Relaxed structures: BiN2F5

Biaxial strain was applied to BiN2F5 in the (100) plane. Positive strain is tensile. Indices refer to the conventional cell of the ordered crystal (Immm). The atoms and the rest of the lattice relaxed, so that the only stress is the imposed one.

BiN2F5 (Immm), relaxed in HSE06+D3 (VASP):
{"group": "Immm", "cell": {"a": 4.272, "b": 7.634, "c": 9.023}, "sites": [["Bi", "2a", 0, 0, 0], ["F", "2b", 0, 0.5, 0.5], ["F", "8l", 0, 0.1803, 0.1541], ["N", "4h", 0, 0.0721, 0.5]]}

BiN2F5 (Immm), relaxed in rev-vdW-DF2 (VASP):
{"group": "Immm", "cell": {"a": 4.334, "b": 7.387, "c": 8.928}, "sites": [["Bi", "2a", 0, 0, 0], ["F", "2b", 0, 0.5, 0.5], ["F", "8l", 0, 0.19, 0.159], ["N", "4h", 0, 0.0752, 0.5]]}

BiN2F5 (Immm), relaxed in r2SCAN+D3(BJ) (VASP):
{"group": "Immm", "cell": {"a": 4.289, "b": 7.221, "c": 8.767}, "sites": [["Bi", "2a", 0, 0, 0], ["F", "2b", 0, 0.5, 0.5], ["F", "8l", 0, 0.1921, 0.16], ["N", "4h", 0, 0.0766, 0.5]]}

BiN2F5 (Immm), -1.5% biaxial strain in the (100) plane, relaxed in HSE06+D3 (VASP):
{"group": "Immm", "cell": {"a": 4.276, "b": 7.518, "c": 8.889}, "sites": [["Bi", "2a", 0, 0, 0], ["F", "2b", 0, 0.5, 0.5], ["F", "8l", 0, 0.1831, 0.1563], ["N", "4h", 0, 0.0733, 0.5]]}

BiN2F5 (Immm), -1.5% biaxial strain in the (100) plane, relaxed in rev-vdW-DF2 (VASP):
{"group": "Immm", "cell": {"a": 4.34, "b": 7.276, "c": 8.794}, "sites": [["Bi", "2a", 0, 0, 0], ["F", "2b", 0, 0.5, 0.5], ["F", "8l", 0, 0.1929, 0.1613], ["N", "4h", 0, 0.0763, 0.5]]}

BiN2F5 (Immm), -1.5% biaxial strain in the (100) plane, relaxed in r2SCAN+D3(BJ) (VASP):
{"group": "Immm", "cell": {"a": 4.295, "b": 7.111, "c": 8.636}, "sites": [["Bi", "2a", 0, 0, 0], ["F", "2b", 0, 0.5, 0.5], ["F", "8l", 0, 0.1952, 0.1622], ["N", "4h", 0, 0.0778, 0.5]]}

BiN2F5 (Immm), +1.5% biaxial strain in the (100) plane, relaxed in HSE06+D3 (VASP):
{"group": "Immm", "cell": {"a": 4.268, "b": 7.747, "c": 9.16}, "sites": [["Bi", "2a", 0, 0, 0], ["F", "2b", 0, 0.5, 0.5], ["F", "8l", 0, 0.1777, 0.1519], ["N", "4h", 0, 0.0711, 0.5]]}

BiN2F5 (Immm), +1.5% biaxial strain in the (100) plane, relaxed in rev-vdW-DF2 (VASP):
{"group": "Immm", "cell": {"a": 4.33, "b": 7.497, "c": 9.062}, "sites": [["Bi", "2a", 0, 0, 0], ["F", "2b", 0, 0.5, 0.5], ["F", "8l", 0, 0.1871, 0.1568], ["N", "4h", 0, 0.0741, 0.5]]}

BiN2F5 (Immm), +1.5% biaxial strain in the (100) plane, relaxed in r2SCAN+D3(BJ) (VASP):
{"group": "Immm", "cell": {"a": 4.284, "b": 7.327, "c": 8.899}, "sites": [["Bi", "2a", 0, 0, 0], ["F", "2b", 0, 0.5, 0.5], ["F", "8l", 0, 0.1893, 0.1578], ["N", "4h", 0, 0.0755, 0.5]]}

BiN2F5 (Immm), +3% biaxial strain in the (100) plane, relaxed in HSE06+D3 (VASP):
{"group": "Immm", "cell": {"a": 4.266, "b": 7.861, "c": 9.295}, "sites": [["Bi", "2a", 0, 0, 0], ["F", "2b", 0, 0.5, 0.5], ["F", "8l", 0, 0.1752, 0.1497], ["N", "4h", 0, 0.0701, 0.5]]}

BiN2F5 (Immm), +3% biaxial strain in the (100) plane, relaxed in rev-vdW-DF2 (VASP):
{"group": "Immm", "cell": {"a": 4.326, "b": 7.608, "c": 9.196}, "sites": [["Bi", "2a", 0, 0, 0], ["F", "2b", 0, 0.5, 0.5], ["F", "8l", 0, 0.1844, 0.1546], ["N", "4h", 0, 0.073, 0.5]]}

BiN2F5 (Immm), +3% biaxial strain in the (100) plane, relaxed in r2SCAN+D3(BJ) (VASP):
{"group": "Immm", "cell": {"a": 4.28, "b": 7.435, "c": 9.03}, "sites": [["Bi", "2a", 0, 0, 0], ["F", "2b", 0, 0.5, 0.5], ["F", "8l", 0, 0.1865, 0.1556], ["N", "4h", 0, 0.0744, 0.5]]}

BiN2F5 (Immm), +3% biaxial strain in the (100) plane, other dimensions held, relaxed in HSE06+D3 (VASP):
{"group": "Immm", "cell": {"a": 4.272, "b": 7.861, "c": 9.295}, "sites": [["Bi", "2a", 0, 0, 0], ["F", "2b", 0, 0.5, 0.5], ["F", "8l", 0, 0.1752, 0.1497], ["N", "4h", 0, 0.0701, 0.5]]}

BiN2F5 (Immm), +3% biaxial strain in the (100) plane, other dimensions held, relaxed in rev-vdW-DF2 (VASP):
{"group": "Immm", "cell": {"a": 4.334, "b": 7.608, "c": 9.196}, "sites": [["Bi", "2a", 0, 0, 0], ["F", "2b", 0, 0.5, 0.5], ["F", "8l", 0, 0.1844, 0.1546], ["N", "4h", 0, 0.073, 0.5]]}

BiN2F5 (Immm), +3% biaxial strain in the (100) plane, other dimensions held, relaxed in r2SCAN+D3(BJ) (VASP):
{"group": "Immm", "cell": {"a": 4.289, "b": 7.435, "c": 9.03}, "sites": [["Bi", "2a", 0, 0, 0], ["F", "2b", 0, 0.5, 0.5], ["F", "8l", 0, 0.1865, 0.1556], ["N", "4h", 0, 0.0744, 0.5]]}
